RbCsTl2BrCl3 (Pm)

RbCsTl2BrCl3 was derived from RbKTl2Cl4 (P2/m) by replacing 25% of the Cl by Br in an ordered pattern, then replacing K by Cs.

Method
Structure relaxed by r2SCAN in our DFT code. Also run on that structure: the hybrid HSE06 (our DFT code). Relaxed separately: PBEsol (our DFT code).

Computing times, on virtual CPUs of a shared Intel Xeon server
Method | k-points | One run
r2SCAN (our DFT code) | 3×5×3 | 1.7 min on 1 CPU
PBEsol (our DFT code) | 3×5×3 | 46 s on 1 CPU
LAK (VASP) | 3×5×3 | not given
RS-DDH (VASP) | 2×3×2 | not given
HSE06 (our DFT code) | 2×3×2 | 62 s on 1 CPU
One run is the wall time to compute the 8-atom cell from scratch, at fixed geometry with those k-points, plus any analysis of its bands, orbitals and charges, which differs between methods. One run of RS-DDH (VASP) leaves out the run for its permittivity.

Spin-orbit coupling is left out of the properties listed below, though the crystal holds Tl. The formation energy's elemental references include the Br2 molecule.

Properties
Property | r2SCAN | HSE06 | PBEsol
Band gap (eV) | 3.69 | 4.20 | 3.12
Formation energy (eV/atom) | −1.660 | n/a | −1.451
Volume per atom (Å³) | 37.58 | n/a | 35.91
Bulk modulus (GPa) | n/a | n/a | 18
Harmonic-mean electron mass (m_e) | 0.498 | n/a | 0.460
Mean electronic permittivity | 3.02 | n/a | 3.32

In r2SCAN the gap is indirect; the valence edge is mainly Cl p, Br p and Tl s; the conduction edge is mainly Tl p. The hybrid RS-DDH in the program VASP disagrees on the band gap, giving 5.40 eV.

Stability
At 0 K, r2SCAN finds a vibration that is very soft or unstable.

Structure
Monoclinic, Pm (No. 6), with a = 8.169 Å, b = 4.747 Å, c = 8.216 Å, β = 109.3°
Br 1a (0.272, 0, 0.762)
Cl 1a (0.736, 0, 0.237), 1b (0.259, 1/2, 0.248), 1b (0.739, 1/2, 0.754)
Cs 1b (0.989, 1/2, 0.492)
Rb 1a (0.995, 0, 0.002)
Tl 1b (0.508, 1/2, 0.009), 1a (0.501, 0, 0.496)

Cs has 2 Br at 3.54 and 4 Cl at 3.38 to 3.44 Å; Rb has 1 Br at 3.46 and 5 Cl at 3.30 to 3.39 Å.